Relaxed structures: Ga2AlNP2

The outermost plane of P on both faces of a (010) film of Ga2AlNP2 was replaced by As or Sb. The film has 24 atoms in its cell. They relaxed, at the in-plane lattice that an earlier step gave it.

A (010) film of Ga2AlNP2, about 7 Å thick (on the ordered crystal's own axes), relaxed in PBE (VASP):
24
Lattice="11.0229 0 0 -0.0251 5.1277 0 0 0 18.5063" pbc="T T F"
P 10.987 3.852 6.144
P 7.35 3.865 6.162
N 3.632 3.693 6.847
Ga 9.17 2.575 6.925
Al 1.994 2.931 6.875
Ga 5.341 2.923 6.884
Al 7.593 0.037 8.17
Ga 10.816 0.008 8.167
N 9.151 1.156 8.286
P 1.835 1.185 8.391
P 5.511 1.156 8.392
Ga 3.642 4.821 8.414
Ga 9.166 2.257 10.092
P -0.013 3.72 10.114
P 7.334 3.749 10.116
N 3.627 3.719 10.221
Al 2.069 2.601 10.336
Ga 5.292 2.572 10.339
Ga 3.671 0.011 11.582
Al 7.518 0.367 11.631
Ga 10.865 0.359 11.623
N 9.156 1.129 11.659
P 1.852 1.301 12.345
P 5.488 1.288 12.362

A (010) film of Ga2AlNP2, about 7 Å thick (on the ordered crystal's own axes), with As for the outermost P, relaxed in PBE (VASP):
24
Lattice="11.0229 0 0 -0.0251 5.1277 0 0 0 19.2206" pbc="T T F"
As -0.015 3.884 6.33
As 7.329 3.896 6.353
Ga 9.171 2.537 7.23
Al 2.017 2.907 7.233
Ga 5.315 2.901 7.243
N 3.63 3.702 7.23
Al 7.593 0.046 8.516
Ga 10.818 0.011 8.507
N 9.153 1.158 8.63
P 1.836 1.185 8.777
P 5.511 1.156 8.779
Ga 3.643 4.82 8.796
Ga 9.167 2.256 10.424
P -0.013 3.72 10.442
P 7.335 3.749 10.444
N 3.629 3.722 10.591
Al 2.069 2.61 10.705
Ga 5.294 2.575 10.714
Al 7.541 0.343 11.988
Ga 10.839 0.337 11.978
N 9.153 1.138 11.991
Ga 3.647 5.1 11.991
As 1.83 1.332 12.867
As 5.509 1.32 12.89

A (010) film of Ga2AlNP2, about 7 Å thick (on the ordered crystal's own axes), with Sb for the outermost P, relaxed in PBE (VASP):
24
Lattice="11.0229 0 0 -0.0251 5.1277 0 0 0 19.2206" pbc="T T F"
Sb 0.052 3.923 6.021
Sb 7.256 3.926 6.043
Ga 9.167 2.458 7.094
Al 2.07 2.864 7.264
Ga 5.261 2.86 7.263
N 3.627 3.732 7.312
Ga 10.826 0.026 8.45
Al 7.586 0.072 8.473
N 9.157 1.167 8.574
P 1.838 1.186 8.849
P 5.511 1.164 8.846
Ga 3.648 4.827 8.877
Ga 9.172 2.263 10.343
P -0.013 3.727 10.375
P 7.337 3.75 10.372
N 3.633 3.73 10.646
Al 2.062 2.636 10.748
Ga 5.302 2.589 10.771
N 9.151 1.168 11.908
Al 7.594 0.3 11.956
Ga 10.785 0.296 11.958
Ga 3.643 5.022 12.126
Sb 1.757 1.362 13.177
Sb 5.576 1.359 13.199
